Relaxed structures: PdAuCu2Sn2

The Pd and Au atoms of PdAuCu2Sn2 were arranged in different patterns on the sites that they share. All patterns used one cell of 12 atoms with 4 of these sites, and the atoms and the lattice relaxed.

PdAuCu2Sn2 (Fmm2), relaxed in PBE (VASP):
{"group": "Fmm2", "cell": {"a": 5.657, "b": 5.662, "c": 13.444}, "sites": [["Au", "4a", 0, 0, 0.1281], ["Cu", "8b", 0.25, 0.25, 0.4978], ["Pd", "4a", 0, 0, 0.8687], ["Sn", "4a", 0, 0, 0.3407], ["Sn", "4a", 0, 0, 0.6669]]}
